Relaxed structures: Sr3PbO

In Sr3PbO, a fraction x of the O atoms was replaced by S. Every composition used one cell of 10 atoms with 2 of these sites, and the atoms and the lattice relaxed.

Sr3PbO (Pm-3m), relaxed in AM05 (VASP):
{"group": "Pm-3m", "cell": {"a": 5.145}, "sites": [["O", "1b", 0.5, 0.5, 0.5], ["Pb", "1a", 0, 0, 0], ["Sr", "3c", 0, 0.5, 0.5]]}

Sr3PbO (Pm-3m), relaxed in SOGGA11 (VASP):
{"group": "Pm-3m", "cell": {"a": 5.317}, "sites": [["O", "1b", 0.5, 0.5, 0.5], ["Pb", "1a", 0, 0, 0], ["Sr", "3c", 0, 0.5, 0.5]]}

Sr3PbO (Pm-3m), relaxed in rSCAN (VASP):
{"group": "Pm-3m", "cell": {"a": 5.176}, "sites": [["O", "1b", 0.5, 0.5, 0.5], ["Pb", "1a", 0, 0, 0], ["Sr", "3c", 0, 0.5, 0.5]]}

Sr3PbO (Pm-3m), relaxed in HSE06 (VASP):
{"group": "Pm-3m", "cell": {"a": 5.179}, "sites": [["O", "1b", 0.5, 0.5, 0.5], ["Pb", "1a", 0, 0, 0], ["Sr", "3c", 0, 0.5, 0.5]]}

Sr3PbO (Pm-3m), relaxed in LDA (SIESTA):
{"group": "Pm-3m", "cell": {"a": 5.045}, "sites": [["O", "1b", 0.5, 0.5, 0.5], ["Pb", "1a", 0, 0, 0], ["Sr", "3c", 0, 0.5, 0.5]]}

Sr6Pb2SO (Fm-3m), unstable to distortion according to a learned potential, relaxed in PBEsol (our DFT code):
{"group": "Fm-3m", "cell": {"a": 10.7}, "sites": [["O", "4b", 0, 0, 0.5], ["Pb", "8c", 0.25, 0.25, 0.25], ["S", "4a", 0, 0, 0], ["Sr", "24e", 0, 0, 0.2622]]}

Sr6Pb2SO (Fm-3m), unstable to distortion according to a learned potential, relaxed in AM05 (VASP):
{"group": "Fm-3m", "cell": {"a": 10.76}, "sites": [["O", "4a", 0, 0, 0], ["Pb", "8c", 0.25, 0.25, 0.25], ["S", "4b", 0, 0, 0.5], ["Sr", "24e", 0, 0, 0.2379]]}

Sr6Pb2SO (Fm-3m), unstable to distortion according to a learned potential, relaxed in SOGGA11 (VASP):
{"group": "Fm-3m", "cell": {"a": 11.077}, "sites": [["O", "4b", 0, 0, 0.5], ["Pb", "8c", 0.25, 0.25, 0.25], ["S", "4a", 0, 0, 0], ["Sr", "24e", 0, 0, 0.2601]]}

Sr6Pb2SO (Fm-3m), unstable to distortion according to a learned potential, relaxed in rSCAN (VASP):
{"group": "Fm-3m", "cell": {"a": 10.831}, "sites": [["O", "4b", 0, 0, 0.5], ["Pb", "8c", 0.25, 0.25, 0.25], ["S", "4a", 0, 0, 0], ["Sr", "24e", 0, 0, 0.2624]]}

Sr6Pb2SO (Fm-3m), unstable to distortion according to a learned potential, relaxed in r2SCAN0 (VASP):
{"group": "Fm-3m", "cell": {"a": 10.776}, "sites": [["O", "4b", 0, 0, 0.5], ["Pb", "8c", 0.25, 0.25, 0.25], ["S", "4a", 0, 0, 0], ["Sr", "24e", 0, 0, 0.2624]]}

Sr6Pb2SO (Fm-3m), unstable to distortion according to a learned potential, relaxed in HSE06 (VASP):
{"group": "Fm-3m", "cell": {"a": 10.824}, "sites": [["O", "4a", 0, 0, 0], ["Pb", "8c", 0.25, 0.25, 0.25], ["S", "4b", 0, 0, 0.5], ["Sr", "24e", 0, 0, 0.2378]]}

Sr6Pb2SO (Fm-3m), unstable to distortion according to a learned potential, relaxed in LDA (SIESTA):
{"group": "Fm-3m", "cell": {"a": 10.569}, "sites": [["O", "4a", 0, 0, 0], ["Pb", "8c", 0.25, 0.25, 0.25], ["S", "4b", 0, 0, 0.5], ["Sr", "24e", 0, 0, 0.2371]]}

Sr3PbS (Pm-3m), relaxed in r2SCAN (our DFT code):
{"group": "Pm-3m", "cell": {"a": 5.67}, "sites": [["Pb", "1a", 0, 0, 0], ["S", "1b", 0.5, 0.5, 0.5], ["Sr", "3c", 0, 0.5, 0.5]]}

Sr3PbS (Pm-3m), relaxed in PBEsol (our DFT code):
{"group": "Pm-3m", "cell": {"a": 5.609}, "sites": [["Pb", "1a", 0, 0, 0], ["S", "1b", 0.5, 0.5, 0.5], ["Sr", "3c", 0, 0.5, 0.5]]}

Sr3PbS (Pm-3m), relaxed in SOGGA11 (VASP):
{"group": "Pm-3m", "cell": {"a": 5.783}, "sites": [["Pb", "1a", 0, 0, 0], ["S", "1b", 0.5, 0.5, 0.5], ["Sr", "3c", 0, 0.5, 0.5]]}

Sr3PbS (Pm-3m), relaxed in rSCAN (VASP):
{"group": "Pm-3m", "cell": {"a": 5.683}, "sites": [["Pb", "1a", 0, 0, 0], ["S", "1b", 0.5, 0.5, 0.5], ["Sr", "3c", 0, 0.5, 0.5]]}

Sr3PbS (Pm-3m), relaxed in LDA (SIESTA):
{"group": "Pm-3m", "cell": {"a": 5.538}, "sites": [["Pb", "1a", 0, 0, 0], ["S", "1b", 0.5, 0.5, 0.5], ["Sr", "3c", 0, 0.5, 0.5]]}
